Trigonal MnVO3 from first principles

MnVO3 was built from MnFeO3 (R3c; itself made from Fe2O3 by substitution) by replacing Fe by V.

Method
r2SCAN: meta-GGA DFT (VASP), gave the structure
PBEsol: plane-wave DFT (GPAW), relaxed for itself
CHGNet 0.3.0: machine-learned potential, relaxed for itself

Computing times, on virtual CPUs of a shared Intel Xeon server
Method | k-points | One run
r2SCAN (VASP) | 7×7×7 | not given
PBEsol (GPAW) | 7×7×7 | 3.3 min on 8 CPUs
LAK (VASP) | 7×7×7 | not given
CHGNet 0.3.0 | n/a | under 1 s on 1 CPU
One run is the wall time to compute the 10-atom cell from scratch, at fixed geometry with those k-points, plus any analysis of its bands, orbitals and charges, which differs between methods.

A machine-learned potential finds that this structure, once disturbed, distorts and gains at least 27 meV per atom. The formation energy's elemental references include antiferromagnetic fcc Mn. Bulk MnVO3 was computed with parallel spins. At its relaxed geometry under PBEsol, one antiparallel start ends about 40 meV per magnetic atom higher, and no other order was tried.

Structure
The crystal is trigonal (R3c). Its primitive cell in POSCAR format:
MnVO3
1.0
2.5396 1.4662 4.563
-2.5396 1.4662 4.563
0 -2.9324 4.563
O Mn V
6 2 2
Direct
0.9579 0.2282 0.566
0.2282 0.566 0.9579
0.4579 0.066 0.7282
0.7282 0.4579 0.066
0.066 0.7282 0.4579
0.566 0.9579 0.2282
0.1452 0.1452 0.1452
0.6452 0.6452 0.6452
0.3527 0.3527 0.3527
0.8527 0.8527 0.8527

Properties
Property | r2SCAN | PBEsol | CHGNet 0.3.0
Band gap (eV) | 0.06 | 0.00 | n/a
Formation energy (eV/atom) | −2.401 | −1.913 | n/a
Spin moment per atom (μB) | 1.20 | 1.19 | n/a
Volume per atom (Å³) | 10.19 | 10.08 | 10.79

The r2SCAN gap is so narrow that the bands may be crossed or inverted. LDA in the program Quantum ESPRESSO has no result, as it failed a test of convergence.

Stability
At 0 K, CHGNet 0.3.0 finds it unstable, with imaginary vibration at the zone centre (down to 162i cm⁻¹).